Computed properties of HfCuSn (P63/mmc)

HfCuSn was modelled from HfCuSn (P63mc) by relaxing it anew from a structure of space group P63/mmc.

How was it computed?
We optimised the atoms and lattice with plane-wave r2SCAN in VASP, keeping the symmetry. We then ran RPA@r2SCAN (VASP) on the result. For comparison we relaxed it with PBEsol (VASP).

Computing times, on virtual CPUs of a shared Intel Xeon server
Method | k-points | One run
r2SCAN (VASP) | 10×10×6 | not given
r2SCAN (GPAW) | 10×10×6 | 2.3 min on 6 CPUs
PBEsol (VASP) | 10×10×6 | not given
OFR2 (VASP) | 10×10×6 | not given
RPA@r2SCAN (VASP) | n/a | not given
One run is the wall time to compute the 6-atom cell from scratch, at fixed geometry with those k-points, plus any analysis of its bands, orbitals and charges, which differs between methods. The RPA's time for a cell covers about twenty starts of its program, on the primitive cell and several k-meshes, which count as one run.

A machine-learned potential finds that this structure, once disturbed, distorts and gains at least 16 meV per atom. The RPA's numerical error is about 5 meV per atom in a crystal with a clear gap and 15 in one without, or at times three times that, so it doesn't resolve smaller differences. The density of states is a broadened average over interpolated bands, and can be 20% or more from the value at the Fermi level itself. A review of the runs doubts the density of states, as the k-mesh, or the interpolation on it, may be too coarse.

What does the calculation predict?
Property | Method and value
Formation energy (eV/atom) | r2SCAN gives −0.278, PBEsol gives −0.325, RPA@r2SCAN gives −0.315
Volume per atom (Å³) | r2SCAN gives 18.09, PBEsol gives 17.75
Density of states at E_F (states/eV per atom) | r2SCAN gives 0.33, PBEsol gives 0.35

It has no band gap in r2SCAN.

What has been measured?
A sample of this composition has been made, with a cell that fits P63mc (Romaka et al., 2024).

What is known of its stability?
At 0 K, the machine-learned potential PET-OMat-S finds it unstable, with imaginary vibration at the zone centre (down to 90i cm⁻¹). In r2SCAN another structure, of space group P63mc, lies 13 meV/atom lower. In RPA@r2SCAN (VASP), at the r2SCAN geometry, another structure, of space group P63mc, lies 9 meV/atom lower. Between two structures, the frozen 4f shell of Hf can add up to 5 meV per atom for each 1% by which their volumes differ.

Where are the atoms?
The crystal is hexagonal (P63/mmc). Its primitive cell in extended XYZ format, in Å:
6
Lattice="4.4523 0 0 -2.2261 3.8558 0 0 0 6.3232" pbc="T T T"
Cu 0 2.571 1.581
Cu 2.226 1.285 4.742
Sn 0 2.571 4.742
Sn 2.226 1.285 1.581
Hf 0 0 0
Hf 0 0 3.162